Relaxed structures: CuZr2

Films of CuZr2 with (110) faces were cut to different thicknesses. Each has the bulk's composition, and bare surfaces. The in-plane lattice was held at the bulk's, and all atoms relaxed.

The (110) surface of CuZr2 (C2/m), 6.0 Å film, relaxed in PBEsol:
12
Lattice="5.4754 -0.0002 0 -1.1684 6.8497 0 0 0 18.5591" pbc="T T F"
Zr 2.665 5.658 6.798
Cu -0.132 5.483 7.339
Zr 3.975 2.945 7.416
Cu 5.336 0.705 7.927
Zr 1.35 3.514 8.455
Zr 2.446 0.448 8.965
Zr 3.738 5.222 9.594
Zr 4.834 2.155 10.104
Cu 0.848 4.964 10.632
Zr 2.209 2.725 11.143
Cu 0.841 0.187 11.22
Zr 3.519 0.012 11.762

The (110) surface of CuZr2 (C2/m), 9.0 Å film, relaxed in PBEsol:
18
Lattice="5.4754 -0.0002 0 -1.1684 6.8497 0 0 0 21.5668" pbc="T T F"
Zr 2.772 5.699 6.774
Cu -0.034 5.512 7.321
Zr 4.03 2.892 7.414
Cu -0.1 0.705 8.076
Zr 1.401 3.468 8.38
Zr 2.501 0.429 8.946
Zr 3.784 5.14 9.525
Zr 4.881 2.265 10.248
Cu 0.908 4.969 10.515
Cu 0.739 0.11 11.052
Zr 2.241 2.814 11.319
Zr 2.169 6.789 12.042
Zr 4.621 4.65 12.621
Zr 0.246 1.612 13.187
Cu 1.747 4.375 13.491
Zr 3.092 2.187 14.152
Cu 0.512 6.418 14.246
Zr 3.182 6.231 14.793

The (110) surface of CuZr2 (C2/m), 12.0 Å film, relaxed in PBEsol:
24
Lattice="5.4754 -0.0002 0 -1.1684 6.8497 0 0 0 24.5744" pbc="T T F"
Zr 2.791 5.708 6.784
Cu -0.01 5.521 7.283
Zr 4.05 2.913 7.428
Cu -0.052 0.717 7.991
Zr 1.436 3.513 8.374
Zr 2.507 0.405 8.998
Zr 3.893 5.163 9.533
Zr 4.974 2.198 10.187
Cu 1.027 4.973 10.591
Zr 2.306 2.766 11.219
Cu 0.846 0.091 11.292
Zr 2.284 6.836 12.054
Zr 4.608 4.503 12.52
Cu 1.739 4.399 13.283
Zr 0.279 1.724 13.355
Cu 0.39 6.367 13.983
Zr 3.086 2.292 14.388
Zr 2.999 6.177 15.041
Zr 0.078 4.085 15.577
Zr 1.149 0.977 16.2
Cu 2.637 3.772 16.583
Zr 4.011 1.577 17.147
Cu 1.427 5.819 17.291
Zr 4.102 5.631 17.79
